Magnetic moments of RbVF5 (Pmc21)

The starting structure is that of RbCrF5 (Pmc21), with Cr replaced by V.

VASP relaxed the atoms and the lattice in PBE+U, with PBE PAW potentials (F, V_pv, Rb_sv), a 520 eV cutoff, Gaussian smearing of 0.05 eV, U = 3.25 eV on V d and 4×3×2 k-points along the computed cell's own vectors. r2SCAN was run once at that geometry, with no U, from the same starting spins. The spins are collinear and spin–orbit coupling is left out, so no moment has an orbital part. An atom's moment is the part within a sphere round it, so the atoms' moments needn't add up to the cell's. In a test, such moments on V to Ni lay typically 0.2 to 0.4 μB from measured ordered moments. In a test, a search of spin orders like the one below ended with antiparallel spins for three in four known antiferromagnets, and with parallel ones for seven in eight ferromagnets.

Computing times, on virtual CPUs of a shared server
Method | k-points | Work | Runs | Total CPU time
PBE+U (VASP) | 4×3×2 | 1 cell of 28 atoms, relaxed | 6 | 5.9 h
r2SCAN (VASP) | 4×3×2 | 1 cell of 28 atoms, fixed geometry | 1 | 1.9 h
A total includes any relaxation, mostly from another method's geometry, and further runs for band edges, spin states, other properties or references, whose cells and meshes can differ.

The PBE+U formation energy is against the pure elements, each relaxed by the same method but with no U on V. It includes the fitted corrections of Wang et al. (2021) that the Materials Project uses: −0.462 eV for each F and −1.700 eV for each V. In a test on known compounds, such values lay typically 0.05 eV per atom from measured enthalpies, and over 0.18 in one case of ten. It doesn't show whether the crystal is stable against other compounds.

Property | Method and value
Net spin moment of the 28-atom cell | PBE+U gives 0.00 μB, r2SCAN gives 0.00 μB
Formation energy | PBE+U gives −3.165 eV/atom
Volume | PBE+U gives 17.09 Å³ per atom

In PBE+U the state given has antiparallel spins that cancel, and a gap at the computed k-points. Its spins started with sizes of 3 μB on V. The crystal was first relaxed from a start with parallel spins, and two other patterns of signs were then tried at that geometry. The lower lay 3 meV per atom of V below the first state, so it was relaxed in its turn and is the one given. The first had parallel spins, with a net moment of 4.00 μB for this cell. So small a difference leaves the true order open. The relaxation kept the symmetry of the atoms and their starting spins. Any distortions of under 0.02 Å were then averaged out.

The crystal is orthorhombic (Pmc21). Its 28-atom cell in extended XYZ format, in Å:
28
Lattice="5.7704 0 0 0 7.9308 0 0 0 10.4578" pbc="T T T"
F 1.564 4.235 9.659
F 4.319 5.565 2.457
F 1.312 0.357 2.496
F 4.319 2.366 7.686
F 2.885 1.882 9.874
F 4.458 7.573 7.725
F 2.885 4.509 7.388
F 1.312 7.573 7.725
F 0 6.775 0.713
F 4.458 0.357 2.496
F 2.885 3.422 2.16
F 4.206 3.696 4.43
F 1.451 5.565 2.457
F 0 6.758 4.308
F 0 1.156 5.942
F 1.451 2.366 7.686
F 0 1.173 9.537
F 1.564 3.696 4.43
F 2.885 6.049 4.645
F 4.206 4.235 9.659
V 0 6.986 2.518
V 2.885 4.625 3.531
V 2.885 3.306 8.76
V 0 0.945 7.747
Rb 2.885 6.915 10.2
Rb 2.885 1.016 4.971
Rb 0 2.94 1.384
Rb 0 4.991 6.613

Spin moments in μB, in the same order of atoms:
PBE+U: 0.01 0.00 0.01 0.00 −0.03 −0.01 −0.02 −0.01 −0.03 0.01 0.02 −0.01 0.00 −0.03 0.03 0.00 0.03 −0.01 0.03 0.01 0.99 −0.98 0.98 −0.99 0.00 0.00 0.00 0.00
r2SCAN: 0.02 0.00 0.02 0.00 −0.03 −0.02 −0.03 −0.02 −0.03 0.02 0.03 −0.02 0.00 −0.03 0.03 0.00 0.03 −0.02 0.03 0.02 0.96 −0.96 0.96 −0.96 0.00 0.00 0.00 0.00